Relaxed structures: VNbMo2O10

Shear strain was applied to VNbMo2O10 between [001] and [100]. The strain is the decrease of the right angle between them, in hundredths of a radian. Only the atoms relaxed in the strained cells.

VNbMo2O10 (P4mm), +1.2% shear strain between [001] and [100], spin-polarized, relaxed in PBE (VASP):
{"group": "Pm", "cell": {"a": 4.383, "b": 6.825, "c": 6.825, "beta": 90.69}, "sites": [["Mo", "1a", 0.5108, 0, 0.4996], ["Mo", "1b", 0.5107, 0.5, 0.0006], ["Nb", "1b", 0.1734, 0.5, 0.4978], ["O", "1a", 0.1969, 0, 0.0037], ["O", "1a", 0.7347, 0, 0.7195], ["O", "1a", 0.7357, 0, 0.2836], ["O", "1b", 0.2659, 0.5, 0.2107], ["O", "1b", 0.2684, 0.5, 0.7857], ["O", "1b", 0.7705, 0.5, 0.4967], ["O", "2c", 0.2673, 0.2125, 0.4986], ["O", "2c", 0.7351, 0.282, 0.0015], ["V", "1a", 0.8284, 0, 0.002]]}

VNbMo2O10 (P4mm), +2.4% shear strain between [001] and [100], spin-polarized, relaxed in PBE (VASP):
{"group": "Pm", "cell": {"a": 4.383, "b": 6.825, "c": 6.826, "beta": 91.38}, "sites": [["Mo", "1a", 0.5109, 0, 0.4991], ["Mo", "1b", 0.5106, 0.5, 0.0013], ["Nb", "1b", 0.1734, 0.5, 0.4956], ["O", "1a", 0.1969, 0, 0.0074], ["O", "1a", 0.7343, 0, 0.721], ["O", "1a", 0.7364, 0, 0.2852], ["O", "1b", 0.2646, 0.5, 0.2089], ["O", "1b", 0.2695, 0.5, 0.7839], ["O", "1b", 0.7705, 0.5, 0.4934], ["O", "2c", 0.2674, 0.2126, 0.4971], ["O", "2c", 0.7349, 0.282, 0.003], ["V", "1a", 0.8284, 0, 0.0039]]}

VNbMo2O10 (P4mm), +3.6% shear strain between [001] and [100], spin-polarized, relaxed in PBE (VASP):
{"group": "Pm", "cell": {"a": 4.384, "b": 6.825, "c": 6.826, "beta": 92.06}, "sites": [["Mo", "1a", 0.5111, 0, 0.4987], ["Mo", "1b", 0.5104, 0.5, 0.0019], ["Nb", "1b", 0.1735, 0.5, 0.4935], ["O", "1a", 0.1969, 0, 0.0111], ["O", "1a", 0.734, 0, 0.7225], ["O", "1a", 0.7371, 0, 0.2868], ["O", "1b", 0.2631, 0.5, 0.207], ["O", "1b", 0.2706, 0.5, 0.7822], ["O", "1b", 0.7706, 0.5, 0.4901], ["O", "2c", 0.2677, 0.2126, 0.4957], ["O", "2c", 0.7345, 0.2819, 0.0044], ["V", "1a", 0.8283, 0, 0.0058]]}
